Crystal record: Zn3Se2Te (Imm2)

Zn3Se2Te was derived from Cd3Se2Te (Imm2; itself made from CdSe by substitution) by replacing Cd by Zn.

Method
PBE: plane-wave DFT (GPAW), gave the structure
HSE06@PBE: hybrid DFT (GPAW), at the PBE geometry
SevenNet-l3i5: machine-learned potential, relaxed for itself

Computing times, on virtual CPUs of a shared server
Method | k-points | One run
PBE (GPAW) | 6×6×6 | 2.9 min on 2 CPUs
HSE06@PBE (GPAW) | 3×3×3 | 2.6 min on 2 CPUs
SevenNet-l3i5 | n/a | under 1 s on 1 CPU
One run is the wall time to compute the 6-atom cell from scratch, at fixed geometry with those k-points, plus any analysis of its bands, orbitals and charges, which differs between methods.

Spin-orbit coupling is left out of the properties listed below, though the crystal holds Te.

Structure
{"space_group": "Imm2 (No. 44)", "abc_angstrom": [4.162, 12.47, 5.864], "angles": [90, 90, 90], "sites": [["Se", "4d", 0, 0.1685, 0.2506], ["Zn", "4d", 0, 0.3254, 0.989], ["Zn", "2a", 0, 0, 0.0224], ["Te", "2b", 0, 0.5, 0.2484]]}

Properties
Property | Method and value
Band gap (eV) | PBE gives 0.93, HSE06@PBE gives 1.81
Formation energy (eV/atom) | PBE gives −0.617, SevenNet-l3i5 gives −0.625
Volume per atom (Å³) | PBE gives 25.37, SevenNet-l3i5 gives 25.50
Bulk modulus (GPa) | SevenNet-l3i5 gives 52
Harmonic-mean electron mass (m_e) | PBE gives 0.084
Harmonic-mean hole mass (m_e) | PBE gives 0.20
Highest TO phonon at Γ (cm⁻¹) | SevenNet-l3i5 gives 202

In PBE the gap is direct; the valence edge is mainly Te p and Se p; the conduction edge is mainly Zn s and Se s. The force field Stillinger-Weber disagrees on the highest TO phonon at Γ, giving 324 cm⁻¹. Local-orbital LDA in the program CP2K disagrees on the volume per atom, giving 23.56 Å³.

Stability
At 0 K, local-orbital LDA in the program CP2K finds no imaginary vibration at the zone centre.